Relaxed structures: Cu2C3S3

In Cu2C3S3, one Cu atom in 8 (site 3 of 3) was replaced by Pd or Pt. All runs used one cell of 32 atoms, in which the atoms and the lattice relaxed.

Cu2C3S3 (P-1), relaxed in HSE12s:
{"group": "P-1", "cell": {"a": 4.079, "b": 8.197, "c": 8.346, "alpha": 63.56, "beta": 82.26, "gamma": 82.05}, "sites": [["C", "2i", 0.3096, 0.593, 0.0898], ["C", "2i", 0.3782, 0.6812, 0.9049], ["C", "2i", 0.4358, 0.4128, 0.1845], ["Cu", "1a", 0, 0, 0], ["Cu", "1f", 0.5, 0, 0.5], ["Cu", "2i", 0.1961, 0.642, 0.474], ["S", "2i", 0.0458, 0.7067, 0.1967], ["S", "2i", 0.2304, 0.9089, 0.7871], ["S", "2i", 0.3667, 0.3037, 0.4188]]}

Pd substituting for Cu (site 3 of 3) in Cu2C3S3 (P-1), 1 in 8, relaxed in PBEsol (doubtful: the cells may differ in a second way, such as a distortion that only some of them made, so their differences needn't come from the stated change):
32
Lattice="7.9015 0.1828 -0.0391 -0.9654 -8.2932 0.0086 2.9527 -3.5579 -7.373" pbc="T T T"
Cu 3.028 -3.556 -7.364
C 4.889 -8.82 -6.688
C 8.897 -8.725 -6.705
C 3.957 -6.561 -6.729
C 7.913 -6.494 -6.71
C 4.36 -7.701 -6.022
C 8.253 -7.671 -6.034
S 3.032 -5.309 -5.975
S 7.016 -5.225 -5.883
S 1.562 -10.298 -5.784
S 5.318 -10.265 -5.817
S 7.74 -7.928 -4.386
S 4.315 -7.697 -4.277
Cu 7.942 -4.386 -3.999
Cu 6.122 -6.197 -3.85
Cu 1.574 -1.82 -3.753
Cu 4.537 -9.942 -3.686
Pd 3.041 -5.86 -3.742
S 5.889 -3.845 -3.154
S 1.959 -3.929 -3.136
Cu 0.684 -6.822 -2.752
S 2.589 -6.622 -1.583
S 6.617 -6.525 -1.589
S 0.971 -1.404 -1.566
S 4.97 -1.298 -1.525
C 1.786 -4.011 -1.39
C 5.777 -3.911 -1.407
C 2.089 -5.188 -0.704
C 6.114 -5.087 -0.722
C 1.278 -2.893 -0.728
C 5.254 -2.805 -0.705
Cu 3.91 0.034 -0.02

Pd substituting for Cu (site 3 of 3) in Cu2C3S3 (P-1), 1 in 8, relaxed in r2SCAN (doubtful: the cells may differ in a second way, such as a distortion that only some of them made, so their differences needn't come from the stated change):
32
Lattice="8.0404 0.2431 -0.1003 -1.0439 -8.368 0.0292 3.0343 -3.5532 -7.4009" pbc="T T T"
Cu 3.126 -3.542 -7.382
Cu 7.015 -3.489 -7.447
C 9.062 -8.703 -6.765
C 4.013 -6.581 -6.767
C 8.041 -6.492 -6.784
C 4.966 -8.827 -6.72
C 4.422 -7.715 -6.057
C 8.404 -7.657 -6.101
S 3.095 -5.317 -6.008
S 7.133 -5.223 -5.959
S 1.586 -10.341 -5.777
S 5.405 -10.276 -5.847
S 7.899 -7.908 -4.442
S 4.383 -7.706 -4.306
Cu 8.048 -4.368 -4.059
Cu 6.242 -6.209 -3.889
Pd 3.089 -5.865 -3.762
Cu 1.635 -1.811 -3.766
Cu 4.555 -9.991 -3.716
S 5.976 -3.836 -3.194
S 1.936 -3.953 -3.15
Cu 0.738 -6.901 -2.724
S 2.659 -6.616 -1.577
S 6.765 -6.496 -1.614
S 0.891 -1.444 -1.59
S 4.935 -1.324 -1.593
C 1.777 -4.027 -1.395
C 5.848 -3.905 -1.443
C 6.21 -5.067 -0.752
C 5.289 -2.813 -0.752
C 2.101 -5.194 -0.703
C 1.246 -2.92 -0.738

Pd substituting for Cu (site 3 of 3) in Cu2C3S3 (P-1), 1 in 8, relaxed in HSE12s (doubtful: it relaxed to a cell whose proportions differ from the given one's by over 8%):
32
Lattice="8.7193 0.4955 -0.0516 -1.39 -8.4393 0.0368 3.1273 -3.4645 -7.3151" pbc="T T T"
Cu 7.494 -3.262 -7.333
Cu 1.847 -11.867 -7.239
C 4.073 -6.469 -6.688
C 8.483 -6.264 -6.666
C 5.09 -8.665 -6.622
C 9.567 -8.42 -6.621
C 4.551 -7.553 -5.967
C 8.879 -7.4 -5.972
S 3.104 -5.254 -5.937
S 7.545 -5.024 -5.867
S 1.437 -10.287 -5.677
S 5.596 -10.073 -5.735
S 8.361 -7.634 -4.321
S 4.571 -7.483 -4.225
Cu 8.469 -4.139 -3.945
Cu 6.544 -6.077 -3.829
Cu 1.655 -1.8 -3.757
Pd 3.114 -5.776 -3.712
Cu 4.643 -9.864 -3.629
S 1.751 -4.001 -3.147
S 6.358 -3.68 -3.119
Cu 0.705 -7.062 -2.584
S 2.65 -6.546 -1.565
S 0.709 -1.479 -1.608
S 5.16 -1.254 -1.579
S 7.252 -6.269 -1.541
C 1.677 -4.017 -1.396
C 6.231 -3.746 -1.381
C 2.067 -5.145 -0.69
C 6.636 -4.876 -0.681
C 1.149 -2.916 -0.747
C 5.625 -2.685 -0.711

Pd substituting for Cu (site 3 of 3) in Cu2C3S3 (P-1), 1 in 8, relaxed in HSE06 (doubtful: it relaxed to a cell whose proportions differ from the given one's by over 8%):
32
Lattice="8.6904 0.4669 -0.0365 -1.3566 -8.435 0.0282 3.1156 -3.4808 -7.3265" pbc="T T T"
Cu 1.86 -11.889 -7.259
Cu 7.463 -3.292 -7.336
C 4.082 -6.487 -6.695
C 8.468 -6.294 -6.665
C 5.09 -8.694 -6.631
C 9.547 -8.462 -6.626
C 4.56 -7.575 -5.972
C 8.861 -7.438 -5.973
S 3.115 -5.264 -5.943
S 7.531 -5.046 -5.861
S 1.448 -10.305 -5.695
S 5.594 -10.108 -5.743
S 8.339 -7.682 -4.318
S 4.59 -7.5 -4.224
Cu 8.452 -4.174 -3.941
Cu 6.569 -6.087 -3.824
Cu 1.64 -1.821 -3.764
Pd 3.118 -5.796 -3.716
Cu 4.669 -9.87 -3.629
S 1.753 -4.014 -3.157
S 6.344 -3.692 -3.124
Cu 0.678 -7.032 -2.619
S 2.618 -6.58 -1.574
S 0.733 -1.475 -1.612
S 5.178 -1.248 -1.567
S 7.23 -6.302 -1.544
C 1.685 -4.028 -1.399
C 6.224 -3.762 -1.378
C 2.069 -5.163 -0.692
C 6.625 -4.9 -0.68
C 1.167 -2.92 -0.748
C 5.626 -2.694 -0.702

Pt substituting for Cu (site 3 of 3) in Cu2C3S3 (P-1), 1 in 8, relaxed in PBEsol (doubtful: the cells may differ in a second way, such as a distortion that only some of them made, so their differences needn't come from the stated change):
32
Lattice="7.5908 0.116 0.0294 -0.8698 -8.3005 -0.0604 2.801 -3.6441 -7.3901" pbc="T T T"
Cu 5.815 -11.843 -7.364
C 3.768 -6.601 -6.751
C 4.631 -8.893 -6.729
C 8.462 -8.855 -6.737
C 7.548 -6.575 -6.693
C 4.09 -7.781 -6.063
C 7.902 -7.769 -6.045
S 3.167 -5.18 -5.957
S 5.054 -10.342 -5.861
S 8.9 -10.321 -5.908
S 6.868 -5.233 -5.824
S 3.878 -7.888 -4.319
S 7.637 -7.934 -4.317
Cu 4.291 -10.06 -3.757
Pt 3.595 -5.4 -3.652
Cu 8.975 -1.753 -3.728
Cu 5.716 -6.927 -3.562
Cu 7.431 -5.093 -3.625
Cu 1.792 -7.176 -3.404
S 1.687 -4.019 -3.174
S 5.453 -3.925 -3.138
S 6.7 -6.37 -1.594
S 0.583 -1.514 -1.645
S 4.41 -1.403 -1.551
S 2.891 -6.482 -1.524
C 1.625 -4.034 -1.423
C 5.422 -3.943 -1.395
C 1.099 -2.921 -0.759
C 2.04 -5.173 -0.72
C 5.856 -5.099 -0.729
C 4.89 -2.846 -0.699
Cu -0.693 -8.204 -0.152
